Computed properties of Cd4Zn4Se3Te5 (Pm)

The starting structure is that of ZnTe (F-43m), with 1/2 of the Zn replaced by Cd and 3/8 of the Te replaced by Se in one ordered arrangement.

VASP relaxed the cell in r2SCAN, with PBE PAW potentials (Zn, Se, Cd, Te), a 450 eV cutoff, Gaussian smearing of 0.02 eV. A copy was also relaxed with PBEsol (GPAW) and the machine-learned potential MACE-MPA-0.

Computing times, on virtual CPUs of a shared server
Method | k-points | One run
r2SCAN (VASP) | 4×6×2 | not given
r2SCAN (GPAW) | 4×6×2 | 15 min on 8 CPUs
PBEsol (GPAW) | 4×6×2 | 6 min on 8 CPUs
MS2 (VASP) | 4×6×2 | not given
MACE-MPA-0 | n/a | under 1 s on 1 CPU
One run is the wall time to compute the 16-atom cell from scratch, at fixed geometry with those k-points, plus any analysis of its bands, orbitals and charges, which differs between methods.

The crystal is monoclinic (Pm). Its primitive cell in fractional coordinates:
a, b, c = 7.587, 4.358, 14.414 Å; α, β, γ = 90°, 99.77°, 90°
Zn 0.6465 0 0.8796
Zn 0.8583 0.5 0.1157
Zn 0.8801 0 0.6301
Zn 0.6293 0.5 0.3798
Se 0.1692 0 0.5707
Se 0.7069 0 0.0556
Se 0.9203 0 0.8041
Cd 0.3667 0.5 0.6242
Cd 0.117 0 0.3824
Cd 0.1092 0.5 0.8649
Cd 0.3965 0 0.1216
Te 0.4597 0.5 0.8224
Te 0.9152 0.5 0.3018
Te 0.7027 0.5 0.5641
Te 0.4495 0 0.3212
Te 0.1728 0.5 0.0617

At 0 K, MACE-MPA-0 finds no imaginary vibration in a supercell of 32 atoms.

Property | Method and value
Formation energy (eV/atom) | r2SCAN gives −0.628, PBEsol gives −0.454, MACE-MPA-0 gives −0.541
Bulk modulus (GPa) | MACE-MPA-0 gives 42